Relaxed structures: Sr2CaPt8Pd

One point defect at a time was put into Sr2CaPt8Pd: Pt vacancy (6-fold site); Pt vacancy (7-fold site); Sr interstitial. The perfect cell has 36 atoms. Its lattice was held, and the atoms relaxed.

Sr2CaPt8Pd (C2/m), relaxed in r2SCAN:
{"group": "C2/m", "cell": {"a": 9.416, "b": 5.436, "c": 9.464, "beta": 109.37}, "sites": [["Ca", "2a", 0, 0, 0], ["Pd", "2d", 0, 0.5, 0.5], ["Pt", "4i", 0.0827, 0.5, 0.2456], ["Pt", "4i", 0.1675, 0.5, 0.0025], ["Pt", "8j", 0.1686, 0.2487, 0.7543], ["Sr", "4i", 0.1402, 0, 0.4206]]}

Sr2CaPt8Pd (C2/m), relaxed in PBEsol:
{"group": "C2/m", "cell": {"a": 9.347, "b": 5.397, "c": 9.395, "beta": 109.37}, "sites": [["Ca", "2a", 0, 0, 0], ["Pd", "2d", 0, 0.5, 0.5], ["Pt", "4i", 0.0828, 0.5, 0.2461], ["Pt", "4i", 0.1674, 0.5, 0.0021], ["Pt", "8j", 0.1684, 0.2488, 0.7538], ["Sr", "4i", 0.1404, 0, 0.4213]]}

A neutral Pt vacancy (6-fold site) in Sr2CaPt8Pd (C2/m), 36-atom cell, relaxed in r2SCAN:
35
Lattice="-8.1546 4.7081 0 0 9.4162 0 -2.7182 -1.5694 -8.9283" pbc="T T T"
Pt -8.106 4.736 -8.906
Pt -2.739 4.683 -8.905
Pt -5.469 9.411 -8.905
Pt -4.081 0.767 -6.754
Pt -8.151 3.15 -6.758
Pt -9.502 5.49 -6.758
Pt -9.531 10.206 -6.754
Pt -2.723 3.154 -6.727
Pt -6.776 5.504 -6.731
Pt -4.097 5.507 -6.748
Pt -5.434 7.822 -6.748
Pt -6.785 10.189 -6.727
Sr -5.438 3.134 -5.177
Sr -8.159 7.848 -5.177
Sr -2.713 7.85 -5.195
Pd -2.719 1.568 -4.472
Pd -5.436 6.278 -4.467
Pd -8.156 10.986 -4.472
Sr -8.154 4.709 -3.764
Sr -2.724 4.716 -3.762
Sr -5.432 9.407 -3.762
Pt -1.355 2.346 -2.182
Pt -4.081 2.351 -2.197
Pt -5.434 4.707 -2.178
Pt -6.795 7.065 -2.178
Pt -4.037 7.085 -2.158
Pt -1.393 7.085 -2.151
Pt -8.159 9.415 -2.197
Pt -2.716 9.375 -2.151
Pt -6.8 11.778 -2.182
Pt -0.01 3.162 -0.024
Ca -2.723 4.815 0
Ca -5.347 9.359 0
Ca -0.09 9.364 -0.009
Pt -5.421 12.535 -0.024

A neutral Pt vacancy (6-fold site) in Sr2CaPt8Pd (C2/m), 36-atom cell, relaxed in PBEsol:
35
Lattice="-8.0949 4.6736 0 0 9.3471 0 -2.6983 -1.5579 -8.8637" pbc="T T T"
Pt -2.694 4.633 -8.842
Pt -8.073 4.686 -8.846
Pt -5.429 9.371 -8.842
Pt -4.051 0.764 -6.696
Pt -8.095 3.126 -6.698
Pt -2.701 3.128 -6.666
Pt -9.435 5.448 -6.698
Pt -6.729 5.462 -6.69
Pt -4.065 5.466 -6.708
Pt -5.394 7.768 -6.708
Pt -9.458 10.131 -6.696
Pt -6.737 10.118 -6.666
Sr -5.398 3.116 -5.135
Sr -8.096 7.788 -5.135
Sr -2.698 7.789 -5.145
Pd -2.698 1.553 -4.434
Pd -5.396 6.232 -4.442
Pd -8.099 10.907 -4.434
Sr -8.096 4.673 -3.743
Sr -2.703 4.683 -3.743
Sr -5.391 9.338 -3.743
Pt -4.052 2.335 -2.19
Pt -1.345 2.33 -2.171
Pt -5.395 4.672 -2.173
Pt -6.746 7.012 -2.173
Pt -8.099 9.344 -2.19
Pt -6.749 11.691 -2.171
Pt -4.012 7.031 -2.146
Pt -1.381 7.031 -2.132
Pt -2.696 9.309 -2.132
Pt -5.378 3.099 -0.02
Ca -2.702 4.788 -0.001
Pt -8.1 7.814 -0.02
Ca -5.299 9.287 -0.001
Ca -0.093 9.293 -0.006

A neutral Pt vacancy (7-fold site) in Sr2CaPt8Pd (C2/m), 36-atom cell, relaxed in r2SCAN:
35
Lattice="-8.1546 4.7081 0 0 9.4162 0 -2.7182 -1.5694 -8.9283" pbc="T T T"
Ca -10.849 3.135 -8.921
Ca -5.423 3.186 -8.877
Pt -8.136 4.682 -8.917
Ca -8.184 7.795 -8.854
Pt -10.861 9.418 -8.902
Pt -8.151 3.122 -6.777
Pt -9.512 5.475 -6.793
Pt -5.436 7.873 -6.764
Pt -9.501 10.194 -6.773
Pt -4.096 0.777 -6.746
Pt -2.717 3.142 -6.697
Pt -6.8 5.493 -6.72
Pt -4.064 5.493 -6.731
Pt -6.789 10.202 -6.73
Sr -5.454 3.151 -5.184
Sr -2.723 7.821 -5.175
Sr -8.14 7.866 -5.151
Pd -2.669 1.521 -4.465
Pd -5.434 6.306 -4.457
Pd -8.164 10.981 -4.468
Sr -8.148 4.703 -3.798
Sr -2.772 4.618 -3.676
Sr -5.381 9.517 -3.646
Pt -1.346 2.306 -2.202
Pt -5.503 4.694 -2.186
Pt -1.4 7.028 -2.198
Pt -6.79 7.116 -2.179
Pt -4.076 7.079 -2.185
Pt -8.171 9.415 -2.192
Pt -2.66 9.422 -2.193
Pt -6.827 11.838 -2.174
Pt -2.827 1.631 -0.058
Pt -5.291 3.046 -0.138
Pt -0.067 3.143 -0.027
Pt -2.703 7.885 -0.022

A neutral Pt vacancy (7-fold site) in Sr2CaPt8Pd (C2/m), 36-atom cell, relaxed in PBEsol:
35
Lattice="-8.0949 4.6736 0 0 9.3471 0 -2.6983 -1.5579 -8.8637" pbc="T T T"
Ca -10.77 3.112 -8.86
Pt -8.076 4.66 -8.855
Ca -5.389 3.158 -8.808
Pt -2.697 4.666 -8.842
Ca -8.121 7.746 -8.793
Pt -4.064 0.772 -6.691
Pt -8.088 3.101 -6.727
Pt -9.443 5.436 -6.736
Pt -6.749 5.451 -6.665
Pt -4.035 5.453 -6.676
Pt -5.396 7.813 -6.708
Pt -9.432 10.119 -6.725
Pt -6.737 10.126 -6.678
Pt -2.698 3.119 -6.643
Sr -5.413 3.127 -5.133
Sr -8.081 7.807 -5.112
Sr -2.7 7.765 -5.135
Pd -2.647 1.508 -4.434
Pd -5.394 6.259 -4.426
Pd -8.103 10.901 -4.439
Sr -8.088 4.668 -3.774
Sr -2.748 4.589 -3.659
Sr -5.343 9.44 -3.634
Pt -1.34 2.294 -2.192
Pt -5.46 4.661 -2.173
Pt -4.046 7.027 -2.178
Pt -1.387 6.981 -2.188
Pt -6.743 7.058 -2.169
Pt -8.109 9.346 -2.186
Pt -2.647 9.354 -2.182
Pt -6.777 11.748 -2.161
Pt -2.79 1.611 -0.055
Pt -5.265 3.031 -0.122
Pt -0.063 3.127 -0.024
Pt -2.687 7.82 -0.018

A neutral Sr interstitial in Sr2CaPt8Pd (C2/m), 36-atom cell, relaxed in r2SCAN:
37
Lattice="-8.1546 4.7081 0 0 9.4162 0 -2.7182 -1.5694 -8.9283" pbc="T T T"
Pt -2.776 1.479 -8.907
Ca -5.454 3.188 -8.864
Pt -8.308 4.642 -8.859
Pt -5.267 6.398 -8.896
Ca -8.141 7.841 -8.864
Pt -8.282 11.015 -8.907
Pt -5.316 0.005 -8.843
Pt -10.828 9.552 -8.843
Sr -2.711 7.874 -7.642
Pt -2.724 3.167 -6.75
Pt -6.79 5.519 -6.823
Pt -6.793 10.216 -6.75
Pt -4.116 0.844 -6.58
Pt -8.077 3.15 -6.636
Pt -4.096 5.453 -6.601
Pt -9.485 5.589 -6.636
Pt -5.5 7.885 -6.601
Pt -9.501 10.171 -6.58
Sr -5.403 3.142 -5.114
Sr -8.154 7.908 -5.114
Sr -2.771 7.839 -4.728
Pd -2.734 1.623 -4.411
Pd -5.437 6.3 -4.405
Pd -8.136 10.979 -4.411
Sr -8.103 4.761 -4.123
Sr -2.719 4.694 -3.69
Sr -5.468 9.456 -3.69
Pt -1.36 2.4 -2.232
Pt -5.402 4.717 -2.205
Pt -1.369 7.043 -2.189
Pt -6.791 7.121 -2.205
Pt -2.76 9.451 -2.189
Pt -6.776 11.78 -2.232
Pt -4.083 2.383 -2.075
Pt -8.152 9.431 -2.075
Pt -4.075 7.086 -2.011
Ca -8.163 4.726 -1.322

A neutral Sr interstitial in Sr2CaPt8Pd (C2/m), 36-atom cell, relaxed in PBEsol:
37
Lattice="-8.0949 4.6736 0 0 9.3471 0 -2.6983 -1.5579 -8.8637" pbc="T T T"
Pt -5.277 -0.001 -8.785
Pt -2.747 1.464 -8.836
Ca -5.411 3.161 -8.802
Pt -8.246 4.608 -8.797
Pt -5.234 6.348 -8.829
Ca -8.083 7.787 -8.802
Pt -10.754 9.485 -8.785
Pt -8.219 10.944 -8.836
Sr -2.692 7.815 -7.587
Pt -6.741 5.478 -6.765
Pt -2.704 3.143 -6.701
Pt -6.744 10.141 -6.701
Pt -8.022 3.128 -6.581
Pt -4.065 5.414 -6.553
Pt -9.416 5.543 -6.581
Pt -5.458 7.827 -6.553
Pt -4.087 0.838 -6.534
Pt -9.432 10.096 -6.534
Sr -5.366 3.121 -5.071
Sr -8.095 7.846 -5.071
Sr -2.746 7.784 -4.705
Pd -2.716 1.615 -4.378
Pd -5.398 6.253 -4.375
Pd -8.074 10.895 -4.378
Sr -8.048 4.723 -4.078
Sr -2.699 4.664 -3.672
Sr -5.425 9.385 -3.672
Pt -1.351 2.386 -2.216
Pt -5.362 4.682 -2.192
Pt -1.361 6.992 -2.178
Pt -6.74 7.07 -2.192
Pt -2.74 9.38 -2.178
Pt -6.723 11.692 -2.216
Pt -4.052 2.366 -2.061
Pt -8.091 9.363 -2.061
Pt -4.046 7.034 -2.004
Ca -8.101 4.692 -1.303
